Relaxed structures: CoPt3

In CoPt3, every Co atom was replaced by Mn, Fe or Ni. Each began in the structure of CoPt3, and the atoms and the lattice relaxed within its symmetry.

CoPt3 (P4/mmm), spin-polarized, relaxed in WC (GPAW) (doubtful):
{"group": "P4/mmm", "cell": {"a": 2.722, "c": 7.635}, "sites": [["Co", "1a", 0, 0, 0], ["Pt", "1b", 0, 0, 0.5], ["Pt", "2h", 0.5, 0.5, 0.2306]]}

CoPt3 (P4/mmm), spin-polarized, relaxed in rSCAN (VASP):
{"group": "P4/mmm", "cell": {"a": 2.731, "c": 7.689}, "sites": [["Co", "1a", 0, 0, 0], ["Pt", "1b", 0, 0, 0.5], ["Pt", "2h", 0.5, 0.5, 0.2306]]}

CoPt3 (P4/mmm), spin-polarized, relaxed in OFR2 (VASP):
{"group": "P4/mmm", "cell": {"a": 2.714, "c": 7.646}, "sites": [["Co", "1a", 0, 0, 0], ["Pt", "1b", 0, 0, 0.5], ["Pt", "2h", 0.5, 0.5, 0.2304]]}

MnPt3 (P4/mmm), spin-polarized, not the ground state, relaxed in PBEsol (VASP) (doubtful):
{"group": "P4/mmm", "cell": {"a": 2.763, "c": 7.592}, "sites": [["Mn", "1a", 0, 0, 0], ["Pt", "1b", 0, 0, 0.5], ["Pt", "2h", 0.5, 0.5, 0.2346]]}

MnPt3 (P4/mmm), spin-polarized, not the ground state, relaxed in WC (GPAW) (doubtful):
{"group": "P4/mmm", "cell": {"a": 2.775, "c": 7.613}, "sites": [["Mn", "1a", 0, 0, 0], ["Pt", "1b", 0, 0, 0.5], ["Pt", "2h", 0.5, 0.5, 0.2343]]}

MnPt3 (P4/mmm), spin-polarized, not the ground state, relaxed in rSCAN (VASP):
{"group": "P4/mmm", "cell": {"a": 2.789, "c": 7.755}, "sites": [["Mn", "1a", 0, 0, 0], ["Pt", "1b", 0, 0, 0.5], ["Pt", "2h", 0.5, 0.5, 0.2385]]}

MnPt3 (P4/mmm), spin-polarized, not the ground state, relaxed in OFR2 (VASP):
{"group": "P4/mmm", "cell": {"a": 2.774, "c": 7.641}, "sites": [["Mn", "1a", 0, 0, 0], ["Pt", "1b", 0, 0, 0.5], ["Pt", "2h", 0.5, 0.5, 0.2361]]}

FePt3 (P4/mmm), spin-polarized, not the ground state, relaxed in PBEsol (VASP) (doubtful):
{"group": "P4/mmm", "cell": {"a": 2.724, "c": 7.651}, "sites": [["Fe", "1a", 0, 0, 0], ["Pt", "1b", 0, 0, 0.5], ["Pt", "2h", 0.5, 0.5, 0.2324]]}

FePt3 (P4/mmm), spin-polarized, not the ground state, relaxed in WC (GPAW) (doubtful):
{"group": "P4/mmm", "cell": {"a": 2.734, "c": 7.689}, "sites": [["Fe", "1a", 0, 0, 0], ["Pt", "1b", 0, 0, 0.5], ["Pt", "2h", 0.5, 0.5, 0.2326]]}

FePt3 (P4/mmm), spin-polarized, not the ground state, relaxed in rSCAN (VASP):
{"group": "P4/mmm", "cell": {"a": 2.75, "c": 7.74}, "sites": [["Fe", "1a", 0, 0, 0], ["Pt", "1b", 0, 0, 0.5], ["Pt", "2h", 0.5, 0.5, 0.2324]]}

FePt3 (P4/mmm), spin-polarized, not the ground state, relaxed in OFR2 (VASP):
{"group": "P4/mmm", "cell": {"a": 2.729, "c": 7.713}, "sites": [["Fe", "1a", 0, 0, 0], ["Pt", "1b", 0, 0, 0.5], ["Pt", "2h", 0.5, 0.5, 0.2329]]}

NiPt3 (P4/mmm), spin-polarized, not the ground state, relaxed in WC (GPAW) (doubtful):
{"group": "P4/mmm", "cell": {"a": 2.743, "c": 7.479}, "sites": [["Ni", "1a", 0, 0, 0], ["Pt", "1b", 0, 0, 0.5], ["Pt", "2h", 0.5, 0.5, 0.2296]]}

NiPt3 (P4/mmm), spin-polarized, not the ground state, relaxed in rSCAN (VASP) (doubtful):
{"group": "P4/mmm", "cell": {"a": 2.754, "c": 7.519}, "sites": [["Ni", "1a", 0, 0, 0], ["Pt", "1b", 0, 0, 0.5], ["Pt", "2h", 0.5, 0.5, 0.2282]]}

NiPt3 (P4/mmm), spin-polarized, not the ground state, relaxed in OFR2 (VASP):
{"group": "P4/mmm", "cell": {"a": 2.739, "c": 7.482}, "sites": [["Ni", "1a", 0, 0, 0], ["Pt", "1b", 0, 0, 0.5], ["Pt", "2h", 0.5, 0.5, 0.2287]]}
